Crystal record: In4PAsSb2 (R3m)

In4PAsSb2 was built from Al4PAsSb2 (R3m; itself made from AlAs by substitution) by replacing Al by In.

How was it computed?
Structure relaxed by PBE in the program VASP. Relaxed separately: the machine-learned potential PET-OMAD-S.

Computing times, on virtual CPUs of a shared server
Method | k-points | One run
PBE (VASP) | 9×9×9 | 2.7 min on 8 CPUs
SCAN (VASP) | 9×9×9 | 28 min on 6 CPUs
PET-OMAD-S | n/a | under 1 s on 1 CPU
One run is the wall time to compute the 8-atom cell from scratch, at fixed geometry with those k-points, plus any analysis of its bands, orbitals and charges, which differs between methods.

The density of states is a broadened average over interpolated bands, and can be 20% or more from the value at the Fermi level itself. The formation energy's elemental references include orthorhombic P.

Where are the atoms?
data_In4PAsSb2
_symmetry_space_group_name_H-M 'R3m'
_symmetry_Int_Tables_number 160
_cell_length_a 4.494
_cell_length_b 4.494
_cell_length_c 44.122
_cell_angle_alpha 90
_cell_angle_beta 90
_cell_angle_gamma 120
loop_
_atom_site_label
_atom_site_fract_x
_atom_site_fract_y
_atom_site_fract_z
In1 0 0 0.0054
In2 0 0 0.2497
In3 0 0 0.4937
In4 0 0 0.7516
P1 0 0 0.8105
As1 0 0 0.0659
Sb1 0 0 0.3143
Sb2 0 0 0.5588

What is known of its stability?
At 0 K, PET-OMAD-S finds no imaginary vibration in a supercell of 32 atoms.

What does the calculation predict?
Method | Formation energy (eV/atom) | Volume per atom (Å³) | Bulk modulus (GPa) | Density of states at E_F (states/eV per atom)
PBE | −0.139 | 32.16 | n/a | 0.05
PET-OMAD-S | −0.099 | 30.56 | 48 | n/a

It has no band gap in PBE.